Relaxed structures: Ca2YCu2

In Ca2YCu2, one Cu atom in 12 was replaced by Mn or Co. All runs used one cell of 30 atoms, in which the atoms and the lattice relaxed.

Ca2YCu2 (P4/mbm), relaxed in r2SCAN:
{"group": "P4/mbm", "cell": {"a": 7.448, "c": 4.515}, "sites": [["Ca", "4g", 0.1699, 0.6699, 0], ["Cu", "4h", 0.1159, 0.3841, 0.5], ["Y", "2b", 0, 0, 0.5]]}

Ca2YCu2 (P4/mbm), relaxed in PBEsol:
{"group": "P4/mbm", "cell": {"a": 7.364, "c": 4.443}, "sites": [["Ca", "4g", 0.1697, 0.6697, 0], ["Cu", "4h", 0.1179, 0.3821, 0.5], ["Y", "2b", 0, 0, 0.5]]}

Ca2YCu2 (P4/mbm), relaxed in r2SCAN+rVV10:
{"group": "P4/mbm", "cell": {"a": 7.414, "c": 4.493}, "sites": [["Ca", "4g", 0.1698, 0.6698, 0], ["Cu", "4h", 0.1161, 0.3839, 0.5], ["Y", "2b", 0, 0, 0.5]]}

Ca2YCu2 (P4/mbm), relaxed in HSE06:
{"group": "P4/mbm", "cell": {"a": 7.591, "c": 4.506}, "sites": [["Ca", "4g", 0.1702, 0.6702, 0], ["Cu", "4h", 0.1182, 0.3818, 0.5], ["Y", "2b", 0, 0, 0.5]]}

Ca2YCu2 (P4/mbm), relaxed in HSE12s:
{"group": "P4/mbm", "cell": {"a": 7.675, "c": 4.484}, "sites": [["Ca", "4g", 0.1702, 0.6702, 0], ["Cu", "4h", 0.1186, 0.3814, 0.5], ["Y", "2b", 0, 0, 0.5]]}

Mn substituting for Cu in Ca2YCu2 (P4/mbm), 1 in 12, spin-polarized, relaxed in r2SCAN:
{"group": "Amm2", "cell": {"a": 13.742, "b": 10.591, "c": 10.478}, "sites": [["Ca", "2b", 0.5, 0, 0.3296], ["Ca", "2b", 0.5, 0, 0.6704], ["Ca", "4c", 0.1685, 0, 0.6683], ["Ca", "4c", 0.1705, 0, 0.3285], ["Ca", "4e", 0.5, 0.1699, 0.0003], ["Ca", "8f", 0.1717, 0.1729, 0.0003], ["Cu", "2a", 0, 0, 0.1246], ["Cu", "4c", 0.3349, 0, 0.8853], ["Cu", "4c", 0.3356, 0, 0.1167], ["Cu", "4d", 0, 0.1141, 0.4975], ["Cu", "8f", 0.3348, 0.1151, 0.4998], ["Mn", "2a", 0, 0, 0.8902], ["Y", "4d", 0, 0.2424, 0.2452], ["Y", "8f", 0.3366, 0.2487, 0.7504]]}

Mn substituting for Cu in Ca2YCu2 (P4/mbm), 1 in 12, spin-polarized, relaxed in PBEsol:
{"group": "Amm2", "cell": {"a": 13.472, "b": 10.44, "c": 10.346}, "sites": [["Ca", "2b", 0.5, 0, 0.3298], ["Ca", "2b", 0.5, 0, 0.6703], ["Ca", "4c", 0.168, 0, 0.6693], ["Ca", "4c", 0.1687, 0, 0.3296], ["Ca", "4e", 0.5, 0.1698, 0.0001], ["Ca", "8f", 0.1685, 0.1711, 0.9999], ["Cu", "2a", 0, 0, 0.1182], ["Cu", "4c", 0.3337, 0, 0.883], ["Cu", "4c", 0.3341, 0, 0.1187], ["Cu", "4d", 0, 0.1164, 0.5008], ["Cu", "8f", 0.3343, 0.1173, 0.4996], ["Mn", "2a", 0, 0, 0.8802], ["Y", "4d", 0, 0.2455, 0.2499], ["Y", "8f", 0.3348, 0.2493, 0.7502]]}

Mn substituting for Cu in Ca2YCu2 (P4/mbm), 1 in 12, spin-polarized, relaxed in r2SCAN+rVV10:
{"group": "Amm2", "cell": {"a": 13.666, "b": 10.547, "c": 10.431}, "sites": [["Ca", "2b", 0.5, 0, 0.3297], ["Ca", "2b", 0.5, 0, 0.6704], ["Ca", "4c", 0.1687, 0, 0.6681], ["Ca", "4c", 0.1704, 0, 0.3287], ["Ca", "4e", 0.5, 0.1698, 0.0003], ["Ca", "8f", 0.1715, 0.1728, 0.0003], ["Cu", "2a", 0, 0, 0.1239], ["Cu", "4c", 0.3348, 0, 0.8851], ["Cu", "4c", 0.3355, 0, 0.117], ["Cu", "4d", 0, 0.1143, 0.4979], ["Cu", "8f", 0.3349, 0.1153, 0.4998], ["Mn", "2a", 0, 0, 0.8887], ["Y", "4d", 0, 0.2423, 0.2455], ["Y", "8f", 0.3364, 0.2487, 0.7504]]}

Mn substituting for Cu in Ca2YCu2 (P4/mbm), 1 in 12, spin-polarized, relaxed in HSE06:
{"group": "Amm2", "cell": {"a": 13.851, "b": 10.758, "c": 10.651}, "sites": [["Ca", "2b", 0.5, 0, 0.3291], ["Ca", "2b", 0.5, 0, 0.6705], ["Ca", "4c", 0.1692, 0, 0.6688], ["Ca", "4c", 0.1712, 0, 0.3272], ["Ca", "4e", 0.5, 0.1699, 0.0001], ["Ca", "8f", 0.1734, 0.1739, 0.0003], ["Cu", "2a", 0, 0, 0.1309], ["Cu", "4c", 0.3359, 0, 0.8825], ["Cu", "4c", 0.3366, 0, 0.1182], ["Cu", "4d", 0, 0.1165, 0.4967], ["Cu", "8f", 0.3354, 0.1172, 0.4998], ["Mn", "2a", 0, 0, 0.8933], ["Y", "4d", 0, 0.2423, 0.2439], ["Y", "8f", 0.3379, 0.2488, 0.7501]]}

Mn substituting for Cu in Ca2YCu2 (P4/mbm), 1 in 12, spin-polarized, relaxed in HSE12s:
{"group": "Amm2", "cell": {"a": 13.746, "b": 10.907, "c": 10.782}, "sites": [["Ca", "2b", 0.5, 0, 0.3291], ["Ca", "2b", 0.5, 0, 0.6705], ["Ca", "4c", 0.1698, 0, 0.6682], ["Ca", "4c", 0.1715, 0, 0.3276], ["Ca", "4e", 0.5, 0.1696, 0.0001], ["Ca", "8f", 0.1737, 0.1744, 0.0005], ["Cu", "2a", 0, 0, 0.1307], ["Cu", "4c", 0.3358, 0, 0.8817], ["Cu", "4c", 0.3365, 0, 0.1186], ["Cu", "4d", 0, 0.1171, 0.4978], ["Cu", "8f", 0.3357, 0.1177, 0.4998], ["Mn", "2a", 0, 0, 0.8909], ["Y", "4d", 0, 0.2418, 0.2447], ["Y", "8f", 0.3378, 0.249, 0.7501]]}

Co substituting for Cu in Ca2YCu2 (P4/mbm), 1 in 12, relaxed in r2SCAN:
{"group": "Amm2", "cell": {"a": 13.467, "b": 10.558, "c": 10.47}, "sites": [["Ca", "2b", 0.5, 0, 0.3305], ["Ca", "2b", 0.5, 0, 0.6701], ["Ca", "4c", 0.1636, 0, 0.6748], ["Ca", "4c", 0.1643, 0, 0.3298], ["Ca", "4e", 0.5, 0.1705, 0.9998], ["Ca", "8f", 0.1631, 0.167, 0.9989], ["Co", "2a", 0, 0, 0.8768], ["Cu", "2a", 0, 0, 0.1072], ["Cu", "4c", 0.3327, 0, 0.1167], ["Cu", "4c", 0.3336, 0, 0.8847], ["Cu", "4d", 0, 0.1158, 0.5008], ["Cu", "8f", 0.3321, 0.1156, 0.4998], ["Y", "4d", 0, 0.2426, 0.7543], ["Y", "8f", 0.3322, 0.2499, 0.2496]]}

Co substituting for Cu in Ca2YCu2 (P4/mbm), 1 in 12, relaxed in PBEsol:
{"group": "Amm2", "cell": {"a": 13.262, "b": 10.427, "c": 10.351}, "sites": [["Ca", "2b", 0.5, 0, 0.3306], ["Ca", "2b", 0.5, 0, 0.6698], ["Ca", "4c", 0.1636, 0, 0.6745], ["Ca", "4c", 0.1641, 0, 0.33], ["Ca", "4e", 0.5, 0.1703, 0.9998], ["Ca", "8f", 0.1632, 0.1669, 0.9989], ["Co", "2a", 0, 0, 0.8753], ["Cu", "2a", 0, 0, 0.1096], ["Cu", "4c", 0.3326, 0, 0.1186], ["Cu", "4c", 0.3335, 0, 0.8827], ["Cu", "4d", 0, 0.1177, 0.501], ["Cu", "8f", 0.332, 0.1176, 0.4997], ["Y", "4d", 0, 0.2424, 0.7546], ["Y", "8f", 0.3321, 0.2498, 0.2496]]}

Co substituting for Cu in Ca2YCu2 (P4/mbm), 1 in 12, relaxed in r2SCAN+rVV10:
{"group": "Amm2", "cell": {"a": 13.403, "b": 10.51, "c": 10.419}, "sites": [["Ca", "2b", 0.5, 0, 0.3306], ["Ca", "2b", 0.5, 0, 0.6699], ["Ca", "4c", 0.1636, 0, 0.6746], ["Ca", "4c", 0.1644, 0, 0.33], ["Ca", "4e", 0.5, 0.1704, 0.9998], ["Ca", "8f", 0.1632, 0.167, 0.9989], ["Co", "2a", 0, 0, 0.877], ["Cu", "2a", 0, 0, 0.1077], ["Cu", "4c", 0.3327, 0, 0.1169], ["Cu", "4c", 0.3335, 0, 0.8845], ["Cu", "4d", 0, 0.1159, 0.501], ["Cu", "8f", 0.332, 0.1158, 0.4998], ["Y", "4d", 0, 0.2431, 0.7542], ["Y", "8f", 0.3322, 0.2499, 0.2496]]}

Co substituting for Cu in Ca2YCu2 (P4/mbm), 1 in 12, relaxed in HSE06:
{"group": "Amm2", "cell": {"a": 13.517, "b": 10.711, "c": 10.635}, "sites": [["Ca", "2b", 0.5, 0, 0.331], ["Ca", "2b", 0.5, 0, 0.6711], ["Ca", "4c", 0.1633, 0, 0.3297], ["Ca", "4c", 0.1637, 0, 0.6757], ["Ca", "4e", 0.5, 0.1709, 0.0003], ["Ca", "8f", 0.1627, 0.1662, 0.9993], ["Co", "2a", 0, 0, 0.8626], ["Cu", "2a", 0, 0, 0.1063], ["Cu", "4c", 0.3323, 0, 0.1194], ["Cu", "4c", 0.3339, 0, 0.8835], ["Cu", "4d", 0, 0.1184, 0.5009], ["Cu", "8f", 0.3316, 0.1179, 0.5002], ["Y", "4d", 0, 0.2377, 0.7562], ["Y", "8f", 0.3316, 0.2495, 0.2499]]}

Co substituting for Cu in Ca2YCu2 (P4/mbm), 1 in 12, relaxed in HSE12s:
{"group": "Amm2", "cell": {"a": 13.546, "b": 10.802, "c": 10.784}, "sites": [["Ca", "2b", 0.5, 0, 0.3306], ["Ca", "2b", 0.5, 0, 0.6712], ["Ca", "4c", 0.1658, 0, 0.3302], ["Ca", "4c", 0.1683, 0, 0.6701], ["Ca", "4e", 0.5, 0.1701, 0.0001], ["Ca", "8f", 0.165, 0.1682, 0.0003], ["Co", "2a", 0, 0, 0.8637], ["Cu", "2a", 0, 0, 0.1175], ["Cu", "4c", 0.3329, 0, 0.1191], ["Cu", "4c", 0.3333, 0, 0.8823], ["Cu", "4d", 0, 0.1181, 0.5019], ["Cu", "8f", 0.3332, 0.1189, 0.5002], ["Y", "4d", 0, 0.2427, 0.7534], ["Y", "8f", 0.3329, 0.2495, 0.2502]]}
